Relaxed structures: Mg6Pt8ZnCd

In Mg6Pt8ZnCd, every Pt atom was replaced by Ni, Rh or Pd. Each began in the structure of Mg6Pt8ZnCd, and the atoms and the lattice relaxed within its symmetry.

Mg6Ni8ZnCd (Cmmm), relaxed in PBEsol (VASP):
{"group": "Cmmm", "cell": {"a": 5.725, "b": 13.184, "c": 5.695}, "sites": [["Cd", "2d", 0, 0, 0.5], ["Mg", "2a", 0, 0, 0], ["Mg", "2c", 0, 0.5, 0.5], ["Mg", "4i", 0, 0.2419, 0], ["Mg", "4j", 0, 0.242, 0.5], ["Ni", "16r", 0.2291, 0.3768, 0.24], ["Zn", "2b", 0, 0.5, 0]]}

Mg6Rh8ZnCd (Cmmm), relaxed in PBEsol (VASP):
{"group": "Cmmm", "cell": {"a": 6.173, "b": 12.317, "c": 6.161}, "sites": [["Cd", "2d", 0, 0, 0.5], ["Mg", "2a", 0, 0, 0], ["Mg", "2c", 0, 0.5, 0.5], ["Mg", "4i", 0, 0.2448, 0], ["Mg", "4j", 0, 0.2458, 0.5], ["Rh", "16r", 0.239, 0.3755, 0.2428], ["Zn", "2b", 0, 0.5, 0]]}

Mg6Pd8ZnCd (Cmmm), relaxed in PBEsol (VASP):
{"group": "Cmmm", "cell": {"a": 5.984, "b": 13.776, "c": 5.973}, "sites": [["Cd", "2d", 0, 0, 0.5], ["Mg", "2a", 0, 0, 0], ["Mg", "2c", 0, 0.5, 0.5], ["Mg", "4i", 0, 0.2468, 0], ["Mg", "4j", 0, 0.2464, 0.5], ["Pd", "16r", 0.2417, 0.3751, 0.2446], ["Zn", "2b", 0, 0.5, 0]]}

Mg6Rh8ZnCd (Cmmm), held on the lattice of Mg6Pt8ZnCd, relaxed in r2SCAN (VASP):
{"group": "Cmmm", "cell": {"a": 5.908, "b": 14.231, "c": 5.898}, "sites": [["Cd", "2d", 0, 0, 0.5], ["Mg", "2a", 0, 0, 0], ["Mg", "2c", 0, 0.5, 0.5], ["Mg", "4i", 0, 0.2438, 0], ["Mg", "4j", 0, 0.2462, 0.5], ["Rh", "16r", 0.2387, 0.3752, 0.2437], ["Zn", "2b", 0, 0.5, 0]]}

Mg6Rh8ZnCd (Cmmm), held on the lattice of Mg6Pt8ZnCd, relaxed in PBEsol (VASP):
{"group": "Cmmm", "cell": {"a": 5.853, "b": 14.365, "c": 5.841}, "sites": [["Cd", "2d", 0, 0, 0.5], ["Mg", "2a", 0, 0, 0], ["Mg", "2c", 0, 0.5, 0.5], ["Mg", "4i", 0, 0.2437, 0], ["Mg", "4j", 0, 0.246, 0.5], ["Rh", "16r", 0.2378, 0.3759, 0.2436], ["Zn", "2b", 0, 0.5, 0]]}
